Relaxed structures: InGa3Sb4

One point defect at a time was put into InGa3Sb4: Sb-on-Ga antisite; In interstitial. The perfect cell has 32 atoms. Its lattice was held, and the atoms relaxed.

A neutral Sb-on-Ga antisite in InGa3Sb4 (P-43m), 32-atom cell, relaxed in r2SCAN (VASP):
{"group": "I-42m", "cell": {"a": 12.48, "c": 12.48}, "sites": [["Ga", "2b", 0, 0, 0.5], ["Ga", "4c", 0, 0.5, 0], ["Ga", "16j", 0.0013, 0.2537, 0.256], ["In", "8i", 0.2499, 0.2499, 0.5011], ["Sb", "2a", 0, 0, 0], ["Sb", "8i", 0.1209, 0.1209, 0.373], ["Sb", "8i", 0.131, 0.131, 0.8547], ["Sb", "16j", 0.1181, 0.3784, 0.1277]]}

A neutral Sb-on-Ga antisite in InGa3Sb4 (P-43m), 32-atom cell, relaxed in PBEsol (VASP):
{"group": "I-42m", "cell": {"a": 12.438, "c": 12.438}, "sites": [["Ga", "2b", 0, 0, 0.5], ["Ga", "4c", 0, 0.5, 0], ["Ga", "16j", 0.0018, 0.2537, 0.2558], ["In", "8i", 0.2499, 0.2499, 0.5015], ["Sb", "2a", 0, 0, 0], ["Sb", "8i", 0.1211, 0.1211, 0.373], ["Sb", "8i", 0.1309, 0.1309, 0.8551], ["Sb", "16j", 0.1184, 0.3786, 0.1279]]}

A neutral In interstitial in InGa3Sb4 (P-43m), 32-atom cell, relaxed in r2SCAN (VASP):
33
Lattice="6.2398 6.2398 -6.2398 6.2398 -6.2398 6.2398 -6.2398 -6.2398 -6.2398" pbc="T T T"
Sb 1.592 1.528 -7.635
Sb 4.809 -1.689 -7.515
Ga -3.03 -3.107 -6.273
Ga 0.04 -0.026 -6.156
Ga 3.146 3.079 -6.156
Ga 3.129 -3.211 -6.144
Ga 6.331 -0.009 -6.144
Sb -1.457 -4.72 -4.767
Sb 1.657 -7.784 -4.677
Sb 4.644 -4.793 -4.66
Ga -4.631 -4.729 -4.703
Sb 1.659 -1.545 -4.69
Sb 4.665 1.461 -4.69
Ga 3.151 -6.299 -3.071
In 0.064 -3.131 -3.063
Ga 3.181 -0.061 -3.11
In 6.251 3.056 -3.063
In -2.964 -6.395 -2.992
In 6.179 -3.06 -2.999
Sb 4.71 -7.732 -1.487
Sb 1.648 -4.797 -1.495
Sb 10.852 -1.59 -1.487
Sb 1.674 1.445 -1.542
Sb 7.917 1.472 -1.495
Sb 4.608 -1.488 -1.39
Ga 3.155 -3.228 0.016
Ga -0.013 -0.09 -0.033
Ga 6.348 -0.035 0.016
Sb 1.6 -1.663 1.473
Sb 1.673 -7.764 1.58
Sb 4.664 -4.777 1.562
In 6.286 -3.166 3.144
Ga 3.179 -6.271 3.168

A neutral In interstitial in InGa3Sb4 (P-43m), 32-atom cell, relaxed in PBEsol (VASP):
33
Lattice="6.219 6.219 -6.219 6.219 -6.219 6.219 -6.219 -6.219 -6.219" pbc="T T T"
Sb 1.588 1.522 -7.626
Sb 4.806 -1.696 -7.48
Ga -3.017 -3.093 -6.26
Ga 3.117 -3.206 -6.124
Ga 0.044 -0.022 -6.138
Ga 3.132 3.065 -6.138
Sb 1.653 -7.755 -4.663
Ga -4.615 -4.713 -4.663
Sb -1.465 -4.705 -4.748
Sb 1.655 -1.54 -4.677
Sb 4.65 1.455 -4.677
Sb 4.641 -4.776 -4.646
Ga 3.145 -6.273 -3.064
In 0.059 -3.12 -3.06
Ga 3.17 -0.06 -3.099
In 6.23 3.05 -3.06
In -2.941 -6.388 -2.971
In 6.147 -3.037 -2.983
Sb 4.701 -7.702 -1.485
Sb 1.642 -4.777 -1.495
Sb 10.811 -1.591 -1.485
Sb 1.669 1.441 -1.529
Sb 7.887 1.468 -1.495
Sb 4.584 -1.475 -1.372
Ga 3.139 -3.217 0.021
Ga -0.016 -0.093 -0.041
Ga 6.326 -0.029 0.021
Ga 0.097 -6.227 0.095
Sb 1.595 -1.644 1.471
Sb 1.666 -7.75 1.573
Sb 4.646 -4.762 1.556
In 6.27 -3.16 3.128
Ga 3.163 -6.255 3.155
